Crystal record: EuNd2FeGe2 (Pnma)

The starting structure is that of Nd3CoGe2 (Pnma), with the Nd on one of its sites replaced by Eu, and Co replaced by Fe.

Method
VASP relaxed the atoms and the lattice in PBE+U, with PBE PAW potentials (Fe_pv, Ge_d, Nd_3, Eu), a 520 eV cutoff, Gaussian smearing of 0.1 eV, U = 6 eV on Eu f and 2×6×2 k-points along the computed cell's own vectors. The spins are collinear and spin–orbit coupling is left out, so no moment has an orbital part. An atom's moment is the part within a sphere round it, so the atoms' moments needn't add up to the cell's. In a test, such moments on V to Ni lay typically 0.2 to 0.4 μB from measured ordered moments. In a test, a search of spin orders like the one below ended with antiparallel spins for three in four known antiferromagnets, and with parallel ones for seven in eight ferromagnets.

Computing times, on virtual CPUs of a shared Intel Xeon server
Method | k-points | Work | Runs | Total CPU time
PBE+U (VASP) | 2×6×2 | 1 cell of 24 atoms, relaxed | 5 | 81 h
A total includes any relaxation, mostly from another method's geometry, and further runs for band edges, spin states, other properties or references, whose cells and meshes can differ.

The 4f electrons of Nd are frozen in the core, as in Nd³⁺, so no computed moment includes theirs. By Hund's rules the free ion has 3.27 μB, from spin and orbit together, and a crystal's field can lower that. The PBE+U formation energy is against the pure elements, each relaxed by the same method, and has no fitted corrections. In a test on known compounds, such values lay typically 0.05 eV per atom from measured enthalpies, and over 0.18 in one case of ten. It doesn't show whether the crystal is stable against other compounds.

Structure
The crystal is orthorhombic, Pnma (No. 62), with a = 12.103 Å, b = 4.297 Å, c = 11.966 Å. These and the sites are of the conventional cell, and the computed one has 24 atoms.

Element | Site | Position | Spin moment in PBE+U, without the 4f electrons of Nd (μB)
Fe | 4c | 0.1275, 1/4, 0.1290 | −2.19
Ge | 4c | 0.0253, 3/4, 0.1780 | −0.06
Ge | 4c | 0.2980, 1/4, 0.0154 | −0.05
Nd | 4c | 0.2232, 1/4, 0.7042 | 0.15
Nd | 4c | 0.3796, 1/4, 0.4426 | 0.09
Eu | 4c | 0.0535, 1/4, 0.3777 | 6.74

Results
Property | Method and value
Net spin moment of the 24-atom cell, without the 4f electrons of Nd | PBE+U gives 21.17 μB
Formation energy | PBE+U gives −0.496 eV/atom
Volume | PBE+U gives 25.93 Å³ per atom

In PBE+U the state given has antiparallel spins that don't cancel, and no gap or one of under 0.1 eV. Its spins started with sizes of 3 μB on Fe and 7 μB on Eu. The crystal was first relaxed from a start with the spin of Eu opposed to those of the 3d metals, and two other patterns of signs were then tried at that geometry. The first state is the one given. The nearest other had antiparallel spins that cancel, and lay 10 meV per atom of Eu or Fe above it. An order that wasn't tried may lie lower. The relaxation kept the symmetry of the atoms and their starting spins. Any distortions of under 0.02 Å were then averaged out.